Relaxed structures: Ti3Ru2Cu

In Ti3Ru2Cu, one Cu atom in 4 was replaced by Mn, Pd or Au. All runs used one cell of 24 atoms, in which the atoms and the lattice relaxed.

Ti3Ru2Cu (P4/mmm), relaxed in r2SCAN+rVV10:
{"group": "P4/mmm", "cell": {"a": 3.055, "c": 9.155}, "sites": [["Cu", "1d", 0.5, 0.5, 0.5], ["Ru", "2h", 0.5, 0.5, 0.1686], ["Ti", "1a", 0, 0, 0], ["Ti", "2g", 0, 0, 0.3325]]}

Ti3Ru2Cu (P4/mmm), relaxed in HSE06:
{"group": "P4/mmm", "cell": {"a": 3.048, "c": 9.248}, "sites": [["Cu", "1d", 0.5, 0.5, 0.5], ["Ru", "2h", 0.5, 0.5, 0.1668], ["Ti", "1a", 0, 0, 0], ["Ti", "2g", 0, 0, 0.3303]]}

Mn substituting for Cu in Ti3Ru2Cu (P4/mmm), 1 in 4, relaxed in r2SCAN:
{"group": "I4/mmm", "cell": {"a": 6.119, "c": 18.254}, "sites": [["Cu", "2a", 0, 0, 0], ["Cu", "4c", 0, 0.5, 0], ["Mn", "2b", 0, 0, 0.5], ["Ru", "4e", 0, 0, 0.1655], ["Ru", "4e", 0, 0, 0.3339], ["Ru", "8g", 0, 0.5, 0.1655], ["Ti", "8f", 0.25, 0.25, 0.25], ["Ti", "16m", 0.2468, 0.2468, 0.4177]]}

Mn substituting for Cu in Ti3Ru2Cu (P4/mmm), 1 in 4, relaxed in PBEsol:
{"group": "I4/mmm", "cell": {"a": 6.081, "c": 18.11}, "sites": [["Cu", "2a", 0, 0, 0], ["Cu", "4c", 0, 0.5, 0], ["Mn", "2b", 0, 0, 0.5], ["Ru", "4e", 0, 0, 0.1653], ["Ru", "4e", 0, 0, 0.3338], ["Ru", "8g", 0, 0.5, 0.1654], ["Ti", "8f", 0.25, 0.25, 0.25], ["Ti", "16m", 0.2465, 0.2465, 0.4177]]}

Mn substituting for Cu in Ti3Ru2Cu (P4/mmm), 1 in 4, relaxed in r2SCAN+rVV10:
{"group": "I4/mmm", "cell": {"a": 6.103, "c": 18.195}, "sites": [["Cu", "2a", 0, 0, 0], ["Cu", "4c", 0, 0.5, 0], ["Mn", "2b", 0, 0, 0.5], ["Ru", "4e", 0, 0, 0.1654], ["Ru", "4e", 0, 0, 0.3339], ["Ru", "8g", 0, 0.5, 0.1655], ["Ti", "8f", 0.25, 0.25, 0.25], ["Ti", "16m", 0.2468, 0.2468, 0.4178]]}

Mn substituting for Cu in Ti3Ru2Cu (P4/mmm), 1 in 4, relaxed in HSE06:
{"group": "I4/mmm", "cell": {"a": 6.092, "c": 18.332}, "sites": [["Cu", "2a", 0, 0, 0], ["Cu", "4c", 0, 0.5, 0], ["Mn", "2b", 0, 0, 0.5], ["Ru", "4e", 0, 0, 0.1665], ["Ru", "4e", 0, 0, 0.3338], ["Ru", "8g", 0, 0.5, 0.1663], ["Ti", "8f", 0.25, 0.25, 0.25], ["Ti", "16m", 0.2469, 0.2469, 0.4171]]}

Pd substituting for Cu in Ti3Ru2Cu (P4/mmm), 1 in 4, relaxed in r2SCAN:
{"group": "I4/mmm", "cell": {"a": 6.139, "c": 18.44}, "sites": [["Cu", "2a", 0, 0, 0], ["Cu", "4c", 0, 0.5, 0], ["Pd", "2b", 0, 0, 0.5], ["Ru", "4e", 0, 0, 0.1672], ["Ru", "4e", 0, 0, 0.3347], ["Ru", "8g", 0, 0.5, 0.1659], ["Ti", "8f", 0.25, 0.25, 0.25], ["Ti", "16m", 0.2463, 0.2463, 0.0849]]}

Pd substituting for Cu in Ti3Ru2Cu (P4/mmm), 1 in 4, relaxed in PBEsol:
{"group": "I4/mmm", "cell": {"a": 6.098, "c": 18.322}, "sites": [["Cu", "2a", 0, 0, 0], ["Cu", "4c", 0, 0.5, 0], ["Pd", "2b", 0, 0, 0.5], ["Ru", "4e", 0, 0, 0.1673], ["Ru", "4e", 0, 0, 0.3346], ["Ru", "8g", 0, 0.5, 0.166], ["Ti", "8f", 0.25, 0.25, 0.25], ["Ti", "16m", 0.2465, 0.2465, 0.0849]]}

Pd substituting for Cu in Ti3Ru2Cu (P4/mmm), 1 in 4, relaxed in r2SCAN+rVV10:
{"group": "I4/mmm", "cell": {"a": 6.123, "c": 18.377}, "sites": [["Cu", "2a", 0, 0, 0], ["Cu", "4c", 0, 0.5, 0], ["Pd", "2b", 0, 0, 0.5], ["Ru", "4e", 0, 0, 0.1672], ["Ru", "4e", 0, 0, 0.3348], ["Ru", "8g", 0, 0.5, 0.1659], ["Ti", "8f", 0.25, 0.25, 0.25], ["Ti", "16m", 0.2463, 0.2463, 0.0847]]}

Pd substituting for Cu in Ti3Ru2Cu (P4/mmm), 1 in 4, relaxed in HSE06:
{"group": "I4/mmm", "cell": {"a": 6.122, "c": 18.43}, "sites": [["Cu", "2a", 0, 0, 0], ["Cu", "4c", 0, 0.5, 0], ["Pd", "2b", 0, 0, 0.5], ["Ru", "4e", 0, 0, 0.1679], ["Ru", "4e", 0, 0, 0.3348], ["Ru", "8g", 0, 0.5, 0.1664], ["Ti", "8f", 0.25, 0.25, 0.25], ["Ti", "16m", 0.246, 0.246, 0.0853]]}

Au substituting for Cu in Ti3Ru2Cu (P4/mmm), 1 in 4, relaxed in r2SCAN:
{"group": "I4/mmm", "cell": {"a": 6.149, "c": 18.531}, "sites": [["Au", "2b", 0, 0, 0.5], ["Cu", "2a", 0, 0, 0], ["Cu", "4c", 0, 0.5, 0], ["Ru", "4e", 0, 0, 0.1679], ["Ru", "4e", 0, 0, 0.3343], ["Ru", "8g", 0, 0.5, 0.1663], ["Ti", "8f", 0.25, 0.25, 0.25], ["Ti", "16m", 0.2444, 0.2444, 0.0859]]}

Au substituting for Cu in Ti3Ru2Cu (P4/mmm), 1 in 4, relaxed in PBEsol:
{"group": "I4/mmm", "cell": {"a": 6.105, "c": 18.433}, "sites": [["Au", "2b", 0, 0, 0.5], ["Cu", "2a", 0, 0, 0], ["Cu", "4c", 0, 0.5, 0], ["Ru", "4e", 0, 0, 0.168], ["Ru", "4e", 0, 0, 0.3341], ["Ru", "8g", 0, 0.5, 0.1664], ["Ti", "8f", 0.25, 0.25, 0.25], ["Ti", "16m", 0.2447, 0.2447, 0.0861]]}

Au substituting for Cu in Ti3Ru2Cu (P4/mmm), 1 in 4, relaxed in r2SCAN+rVV10:
{"group": "I4/mmm", "cell": {"a": 6.135, "c": 18.447}, "sites": [["Au", "2b", 0, 0, 0.5], ["Cu", "2a", 0, 0, 0], ["Cu", "4c", 0, 0.5, 0], ["Ru", "4e", 0, 0, 0.1679], ["Ru", "4e", 0, 0, 0.3345], ["Ru", "8g", 0, 0.5, 0.1662], ["Ti", "8f", 0.25, 0.25, 0.25], ["Ti", "16m", 0.2443, 0.2443, 0.0857]]}

Au substituting for Cu in Ti3Ru2Cu (P4/mmm), 1 in 4, relaxed in HSE06:
{"group": "I4/mmm", "cell": {"a": 6.14, "c": 18.456}, "sites": [["Au", "2b", 0, 0, 0.5], ["Cu", "2a", 0, 0, 0], ["Cu", "4c", 0, 0.5, 0], ["Ru", "4e", 0, 0, 0.1686], ["Ru", "4e", 0, 0, 0.3347], ["Ru", "8g", 0, 0.5, 0.1666], ["Ti", "8f", 0.25, 0.25, 0.25], ["Ti", "16m", 0.2436, 0.2436, 0.0859]]}
